Relaxed structures: HfPtNiZn

In HfPtNiZn, a fraction x of the Hf atoms was replaced by Zr. Every composition used one cell of 12 atoms with 3 of these sites, and the atoms and the lattice relaxed.

HfPtNiZn (Imm2), relaxed in r2SCAN (our DFT code) (doubtful: the k-mesh, or the interpolation on it, may be too coarse):
{"group": "Imm2", "cell": {"a": 4.389, "b": 4.396, "c": 6.242}, "sites": [["Hf", "2a", 0, 0, 0], ["Ni", "2b", 0, 0.5, 0.7506], ["Pt", "2b", 0, 0.5, 0.2496], ["Zn", "2a", 0, 0, 0.4998]]}

HfPtNiZn (Imm2), relaxed in PBEsol (our DFT code) (doubtful: the k-mesh, or the interpolation on it, may be too coarse):
{"group": "Imm2", "cell": {"a": 4.369, "b": 4.375, "c": 6.21}, "sites": [["Hf", "2a", 0, 0, 0], ["Ni", "2b", 0, 0.5, 0.7504], ["Pt", "2b", 0, 0.5, 0.2497], ["Zn", "2a", 0, 0, 0.4999]]}

HfPtNiZn (Imm2), relaxed in SG4 (VASP) (doubtful: the k-mesh, or the interpolation on it, may be too coarse):
{"group": "Imm2", "cell": {"a": 4.366, "b": 4.372, "c": 6.205}, "sites": [["Hf", "2a", 0, 0, 0], ["Ni", "2b", 0, 0.5, 0.7505], ["Pt", "2b", 0, 0.5, 0.2497], ["Zn", "2a", 0, 0, 0.4999]]}

HfPtNiZn (Imm2), relaxed in r2SCAN+rVV10 (our DFT code) (doubtful: the k-mesh, or the interpolation on it, may be too coarse):
{"group": "Imm2", "cell": {"a": 4.372, "b": 4.378, "c": 6.221}, "sites": [["Hf", "2a", 0, 0, 0], ["Ni", "2b", 0, 0.5, 0.7505], ["Pt", "2b", 0, 0.5, 0.2497], ["Zn", "2a", 0, 0, 0.4999]]}

HfPtNiZn (Imm2), relaxed in HSE06 (our DFT code) (doubtful: the k-mesh, or the interpolation on it, may be too coarse):
{"group": "Imm2", "cell": {"a": 4.404, "b": 4.413, "c": 6.259}, "sites": [["Hf", "2a", 0, 0, 0], ["Ni", "2b", 0, 0.5, 0.7506], ["Pt", "2b", 0, 0.5, 0.2496], ["Zn", "2a", 0, 0, 0.4998]]}

HfPtNiZn (Imm2), relaxed in HSE12s (our DFT code) (doubtful: the k-mesh, or the interpolation on it, may be too coarse):
{"group": "Imm2", "cell": {"a": 4.404, "b": 4.414, "c": 6.252}, "sites": [["Hf", "2a", 0, 0, 0], ["Ni", "2b", 0, 0.5, 0.7507], ["Pt", "2b", 0, 0.5, 0.2495], ["Zn", "2a", 0, 0, 0.4998]]}

Hf2ZrPt3Ni3Zn3 (Imm2), unstable to distortion according to a learned potential, relaxed in PBEsol (our DFT code):
{"group": "Imm2", "cell": {"a": 4.378, "b": 13.153, "c": 6.216}, "sites": [["Hf", "4d", 0, 0.3331, 0.9999], ["Ni", "2b", 0, 0.5, 0.754], ["Ni", "4d", 0, 0.1677, 0.7489], ["Pt", "2b", 0, 0.5, 0.2464], ["Pt", "4d", 0, 0.1678, 0.2512], ["Zn", "2a", 0, 0, 0.4992], ["Zn", "4d", 0, 0.3342, 0.5001], ["Zr", "2a", 0, 0, 0.0003]]}

Hf2ZrPt3Ni3Zn3 (Imm2), unstable to distortion according to a learned potential, relaxed in SG4 (VASP):
{"group": "Imm2", "cell": {"a": 4.377, "b": 13.143, "c": 6.215}, "sites": [["Hf", "4d", 0, 0.333, 0.0002], ["Ni", "2b", 0, 0.5, 0.2456], ["Ni", "4d", 0, 0.1678, 0.2517], ["Pt", "2b", 0, 0.5, 0.7542], ["Pt", "4d", 0, 0.1681, 0.7483], ["Zn", "2a", 0, 0, 0.5009], ["Zn", "4d", 0, 0.3343, 0.4997], ["Zr", "2a", 0, 0, 0.9997]]}

Hf2ZrPt3Ni3Zn3 (Imm2), unstable to distortion according to a learned potential, relaxed in r2SCAN+rVV10 (our DFT code):
{"group": "Imm2", "cell": {"a": 4.383, "b": 13.164, "c": 6.231}, "sites": [["Hf", "4d", 0, 0.3331, 0.9998], ["Ni", "2b", 0, 0.5, 0.7546], ["Ni", "4d", 0, 0.1679, 0.7484], ["Pt", "2b", 0, 0.5, 0.2461], ["Pt", "4d", 0, 0.168, 0.2515], ["Zn", "2a", 0, 0, 0.4992], ["Zn", "4d", 0, 0.3341, 0.5002], ["Zr", "2a", 0, 0, 0.0003]]}

Hf2ZrPt3Ni3Zn3 (Imm2), unstable to distortion according to a learned potential, relaxed in HSE06 (our DFT code):
{"group": "Imm2", "cell": {"a": 4.412, "b": 13.257, "c": 6.261}, "sites": [["Hf", "4d", 0, 0.3332, 0.9999], ["Ni", "2b", 0, 0.5, 0.7531], ["Ni", "4d", 0, 0.1675, 0.7492], ["Pt", "2b", 0, 0.5, 0.2473], ["Pt", "4d", 0, 0.1677, 0.2508], ["Zn", "2a", 0, 0, 0.4994], ["Zn", "4d", 0, 0.334, 0.5001], ["Zr", "2a", 0, 0, 0.0003]]}

Hf2ZrPt3Ni3Zn3 (Imm2), unstable to distortion according to a learned potential, relaxed in HSE12s (our DFT code):
{"group": "Imm2", "cell": {"a": 4.413, "b": 13.265, "c": 6.25}, "sites": [["Hf", "4d", 0, 0.3332, 0.9999], ["Ni", "2b", 0, 0.5, 0.7534], ["Ni", "4d", 0, 0.1676, 0.7492], ["Pt", "2b", 0, 0.5, 0.2473], ["Pt", "4d", 0, 0.1677, 0.2507], ["Zn", "2a", 0, 0, 0.4994], ["Zn", "4d", 0, 0.3339, 0.5], ["Zr", "2a", 0, 0, 0.0002]]}

HfZr2Pt3Ni3Zn3 (Imm2), unstable to distortion according to a learned potential, relaxed in PBEsol (our DFT code):
{"group": "Imm2", "cell": {"a": 4.388, "b": 13.178, "c": 6.219}, "sites": [["Hf", "2a", 0, 0, 0.9997], ["Ni", "2b", 0, 0.5, 0.7469], ["Ni", "4d", 0, 0.1656, 0.7522], ["Pt", "2b", 0, 0.5, 0.2529], ["Pt", "4d", 0, 0.1654, 0.2481], ["Zn", "2a", 0, 0, 0.5005], ["Zn", "4d", 0, 0.3324, 0.4996], ["Zr", "4d", 0, 0.3335, 0.0002]]}

HfZr2Pt3Ni3Zn3 (Imm2), unstable to distortion according to a learned potential, relaxed in r2SCAN+rVV10 (our DFT code):
{"group": "Imm2", "cell": {"a": 4.395, "b": 13.199, "c": 6.236}, "sites": [["Hf", "2a", 0, 0, 0.9997], ["Ni", "2b", 0, 0.5, 0.7461], ["Ni", "4d", 0, 0.1652, 0.7526], ["Pt", "2b", 0, 0.5, 0.2534], ["Pt", "4d", 0, 0.1653, 0.2479], ["Zn", "2a", 0, 0, 0.5006], ["Zn", "4d", 0, 0.3325, 0.4995], ["Zr", "4d", 0, 0.3336, 0.0002]]}

HfZr2Pt3Ni3Zn3 (Imm2), unstable to distortion according to a learned potential, relaxed in HSE06 (our DFT code):
{"group": "Imm2", "cell": {"a": 4.422, "b": 13.282, "c": 6.26}, "sites": [["Hf", "2b", 0, 0.5, 0.0003], ["Ni", "2a", 0, 0, 0.2523], ["Ni", "4d", 0, 0.3343, 0.2482], ["Pt", "2a", 0, 0, 0.748], ["Pt", "4d", 0, 0.3344, 0.7515], ["Zn", "2b", 0, 0.5, 0.4997], ["Zn", "4d", 0, 0.1673, 0.5003], ["Zr", "4d", 0, 0.1666, 0.9999]]}

HfZr2Pt3Ni3Zn3 (Imm2), unstable to distortion according to a learned potential, relaxed in HSE12s (our DFT code):
{"group": "Imm2", "cell": {"a": 4.424, "b": 13.287, "c": 6.249}, "sites": [["Hf", "2a", 0, 0, 0.9997], ["Ni", "2b", 0, 0.5, 0.7476], ["Ni", "4d", 0, 0.1656, 0.7519], ["Pt", "2b", 0, 0.5, 0.252], ["Pt", "4d", 0, 0.1657, 0.2485], ["Zn", "2a", 0, 0, 0.5003], ["Zn", "4d", 0, 0.3327, 0.4997], ["Zr", "4d", 0, 0.3334, 0.0001]]}

ZrPtNiZn (Imm2), relaxed in r2SCAN (our DFT code):
{"group": "Imm2", "cell": {"a": 4.424, "b": 4.427, "c": 6.26}, "sites": [["Ni", "2b", 0, 0.5, 0.7504], ["Pt", "2b", 0, 0.5, 0.2497], ["Zn", "2a", 0, 0, 0.4999], ["Zr", "2a", 0, 0, 0]]}

ZrPtNiZn (Imm2), relaxed in PBEsol (our DFT code):
{"group": "Imm2", "cell": {"a": 4.396, "b": 4.4, "c": 6.226}, "sites": [["Ni", "2b", 0, 0.5, 0.7504], ["Pt", "2b", 0, 0.5, 0.2497], ["Zn", "2a", 0, 0, 0.4999], ["Zr", "2a", 0, 0, 0]]}

ZrPtNiZn (Imm2), relaxed in SG4 (VASP):
{"group": "Imm2", "cell": {"a": 4.4, "b": 4.402, "c": 6.225}, "sites": [["Ni", "2b", 0, 0.5, 0.2498], ["Pt", "2b", 0, 0.5, 0.7502], ["Zn", "2a", 0, 0, 0.5001], ["Zr", "2a", 0, 0, 0]]}

ZrPtNiZn (Imm2), relaxed in r2SCAN+rVV10 (our DFT code):
{"group": "Imm2", "cell": {"a": 4.408, "b": 4.411, "c": 6.239}, "sites": [["Ni", "2b", 0, 0.5, 0.2497], ["Pt", "2b", 0, 0.5, 0.7502], ["Zn", "2a", 0, 0, 0.5001], ["Zr", "2a", 0, 0, 0]]}

ZrPtNiZn (Imm2), relaxed in HSE06 (our DFT code):
{"group": "Imm2", "cell": {"a": 4.432, "b": 4.436, "c": 6.258}, "sites": [["Ni", "2b", 0, 0.5, 0.2496], ["Pt", "2b", 0, 0.5, 0.7503], ["Zn", "2a", 0, 0, 0.5001], ["Zr", "2a", 0, 0, 0]]}
